Relaxed structures: TiPt3Si3Ge

In TiPt3Si3Ge, every Pt atom was replaced by Ni, Pd or Ir. Each began in the structure of TiPt3Si3Ge, and the atoms and the lattice relaxed within its symmetry.

TiNi3Si3Ge (Pm), held on the lattice of TiPt3Si3Ge, relaxed in PBE (VASP):
{"group": "Pm", "cell": {"a": 5.59, "b": 3.63, "c": 6.295, "beta": 90.19}, "sites": [["Ge", "1a", 0.2177, 0, 0.6002], ["Ni", "1a", 0.5023, 0, 0.2667], ["Ni", "1b", 0.5053, 0.5, 0.7222], ["Ni", "1b", 0.9961, 0.5, 0.814], ["Si", "1a", 0.681, 0, 0.9068], ["Si", "1b", 0.3312, 0.5, 0.0641], ["Si", "1b", 0.7581, 0.5, 0.4234], ["Ti", "1a", 0.0082, 0, 0.2026]]}
